Relaxed structures: Al4PAsSb2

In Al4PAsSb2, every Al atom was replaced by Ga or In. Each began in the structure of Al4PAsSb2, and the atoms and the lattice relaxed within its symmetry.

Ga4PAsSb2 (R3m), held on the lattice of Al4PAsSb2, relaxed in PBE (VASP):
{"group": "R3m", "cell": {"a": 4.19, "c": 41.133}, "sites": [["As", "3a", 0, 0, 0.0659], ["Ga", "3a", 0, 0, 0.0056], ["Ga", "3a", 0, 0, 0.2498], ["Ga", "3a", 0, 0, 0.4935], ["Ga", "3a", 0, 0, 0.7517], ["P", "3a", 0, 0, 0.81], ["Sb", "3a", 0, 0, 0.3146], ["Sb", "3a", 0, 0, 0.559]]}
